Relaxed structures: Na3In

Hydrostatic pressure was applied to Na3In. The atoms and the lattice relaxed at each pressure.

Na3In (I4/mmm), at 2 GPa, relaxed in PBEsol (Quantum ESPRESSO):
{"group": "I4/mmm", "cell": {"a": 4.666, "c": 9.469}, "sites": [["In", "2a", 0, 0, 0], ["Na", "2b", 0, 0, 0.5], ["Na", "4d", 0, 0.5, 0.25]]}

Na3In (I4/mmm), at 4 GPa, relaxed in PBEsol (Quantum ESPRESSO):
{"group": "I4/mmm", "cell": {"a": 4.546, "c": 9.255}, "sites": [["In", "2a", 0, 0, 0], ["Na", "2b", 0, 0, 0.5], ["Na", "4d", 0, 0.5, 0.25]]}

Na3In (I4/mmm), at 6 GPa, relaxed in PBEsol (Quantum ESPRESSO):
{"group": "I4/mmm", "cell": {"a": 4.457, "c": 9.083}, "sites": [["In", "2a", 0, 0, 0], ["Na", "2b", 0, 0, 0.5], ["Na", "4d", 0, 0.5, 0.25]]}
